Relaxed structures: Nb3VCN3

A uniaxial stress strained Nb3VCN3 along [010]. Positive strain is tensile. Indices refer to the conventional cell of the ordered crystal (Pmm2). The atoms and the rest of the lattice relaxed, so that the only stress is the imposed one.

Nb3VCN3 (Pmm2), -2% uniaxial strain along [010], relaxed in PBE (VASP):
{"group": "Pmm2", "cell": {"a": 3.099, "b": 4.287, "c": 6.24}, "sites": [["C", "1d", 0.5, 0.5, 0.7591], ["N", "1a", 0, 0, 0.007], ["N", "1a", 0, 0, 0.5066], ["N", "1d", 0.5, 0.5, 0.2392], ["Nb", "1b", 0, 0.5, 0.5062], ["Nb", "1c", 0.5, 0, 0.2465], ["Nb", "1c", 0.5, 0, 0.7657], ["V", "1b", 0, 0.5, 0.9699]]}

Nb3VCN3 (Pmm2), -1% uniaxial strain along [010], relaxed in PBE (VASP):
{"group": "Pmm2", "cell": {"a": 3.092, "b": 4.331, "c": 6.225}, "sites": [["C", "1d", 0.5, 0.5, 0.76], ["N", "1a", 0, 0, 0.006], ["N", "1a", 0, 0, 0.506], ["N", "1d", 0.5, 0.5, 0.2393], ["Nb", "1b", 0, 0.5, 0.5066], ["Nb", "1c", 0.5, 0, 0.2462], ["Nb", "1c", 0.5, 0, 0.7638], ["V", "1b", 0, 0.5, 0.9722]]}

Nb3VCN3 (Pmm2), +1% uniaxial strain along [010], relaxed in PBE (VASP):
{"group": "Pmm2", "cell": {"a": 3.079, "b": 4.418, "c": 6.194}, "sites": [["C", "1d", 0.5, 0.5, 0.7607], ["N", "1a", 0, 0, 0.0046], ["N", "1a", 0, 0, 0.5053], ["N", "1d", 0.5, 0.5, 0.239], ["Nb", "1b", 0, 0.5, 0.5067], ["Nb", "1c", 0.5, 0, 0.2463], ["Nb", "1c", 0.5, 0, 0.7613], ["V", "1b", 0, 0.5, 0.9762]]}

Nb3VCN3 (Pmm2), +2% uniaxial strain along [010], relaxed in PBE (VASP):
{"group": "Pmm2", "cell": {"a": 3.076, "b": 4.462, "c": 6.181}, "sites": [["C", "1d", 0.5, 0.5, 0.7613], ["N", "1a", 0, 0, 0.0037], ["N", "1a", 0, 0, 0.5042], ["N", "1d", 0.5, 0.5, 0.2397], ["Nb", "1b", 0, 0.5, 0.5074], ["Nb", "1c", 0.5, 0, 0.2456], ["Nb", "1c", 0.5, 0, 0.7602], ["V", "1b", 0, 0.5, 0.9779]]}

Nb3VCN3 (Pmm2), +2% uniaxial strain along [010], other dimensions held, relaxed in PBE (VASP):
{"group": "Pmm2", "cell": {"a": 3.085, "b": 4.462, "c": 6.209}, "sites": [["C", "1d", 0.5, 0.5, 0.761], ["N", "1a", 0, 0, 0.004], ["N", "1a", 0, 0, 0.5047], ["N", "1d", 0.5, 0.5, 0.2398], ["Nb", "1b", 0, 0.5, 0.5074], ["Nb", "1c", 0.5, 0, 0.2457], ["Nb", "1c", 0.5, 0, 0.7607], ["V", "1b", 0, 0.5, 0.9767]]}
